Cr2Pd3C (P4332)

The starting structure is that of Li2Pd3B (P4332), with Li replaced by Cr, and B replaced by C.

VASP relaxed the atoms and the lattice in PBE, with PBE PAW potentials (C, Cr_pv, Pd), a 520 eV cutoff, Gaussian smearing of 0.1 eV and 4×4×4 k-points along the computed cell's own vectors. The spins are collinear and spin–orbit coupling is left out, so no moment has an orbital part. An atom's moment is the part within a sphere round it, so the atoms' moments needn't add up to the cell's. In a test, such moments on V to Ni lay typically 0.2 to 0.4 μB from measured ordered moments. In a test, a search of spin orders like the one below ended with antiparallel spins for three in four known antiferromagnets, and with parallel ones for seven in eight ferromagnets.

Computing times, on virtual CPUs of a shared Intel Xeon server
Method | k-points | Work | Runs | Total CPU time
PBE (VASP) | 4×4×4 | 1 cell of 24 atoms, relaxed | 10 | 21 h
A total includes any relaxation, mostly from another method's geometry, and further runs for band edges, spin states, other properties or references, whose cells and meshes can differ.

The PBE formation energy is against the pure elements, each relaxed by the same method, and has no fitted corrections. In a test on known compounds, such values lay typically 0.05 eV per atom from measured enthalpies, and over 0.18 in one case of ten.

The crystal is cubic (P4332). Its 24-atom cell in POSCAR format:
Cr2Pd3C
1.0
6.8169 0 0
0 6.8169 0
0 0 6.8169
C Cr Pd
4 8 12
Direct
0.625 0.375 0.875
0.875 0.625 0.375
0.375 0.875 0.625
0.125 0.125 0.125
0.6845 0.1845 0.3155
0.5655 0.9345 0.0655
0.9345 0.0655 0.5655
0.4345 0.4345 0.4345
0.3155 0.6845 0.1845
0.0655 0.5655 0.9345
0.8155 0.8155 0.8155
0.1845 0.3155 0.6845
0.9514 0.875 0.2014
0.625 0.7986 0.4514
0.375 0.2986 0.0486
0.875 0.2014 0.9514
0.0486 0.375 0.2986
0.5486 0.125 0.7014
0.125 0.7014 0.5486
0.7986 0.4514 0.625
0.2986 0.0486 0.375
0.2014 0.9514 0.875
0.7014 0.5486 0.125
0.4514 0.625 0.7986

Spin moments in μB, in the same order of atoms:
PBE: 0.00 0.00 0.00 0.00 −3.15 3.15 3.15 3.15 −3.15 3.15 −3.15 −3.15 0.00 0.00 0.00 0.00 0.00 0.00 0.00 0.00 0.00 0.00 0.00 0.00

Property | Method and value
Net spin moment of the 24-atom cell | PBE gives 0.00 μB
Formation energy | PBE gives 0.269 eV/atom
Volume | PBE gives 13.20 Å³ per atom

In PBE the state given has antiparallel spins that cancel, and no gap or one of under 0.1 eV. Its spins started with sizes of 3 μB on Cr. The crystal was first relaxed from a start with parallel spins, and two other patterns of signs were then tried at that geometry. The lower lay 499 meV per atom of Cr below the first state, so it was relaxed in its turn and is the one given. The first had parallel spins, with a net moment of 1.42 μB for this cell. An order that wasn't tried may lie lower. The relaxation kept the symmetry of the atoms and their starting spins. Any distortions of under 0.02 Å were then averaged out.

As the formation energy is positive, the crystal is unstable against its elements in this method.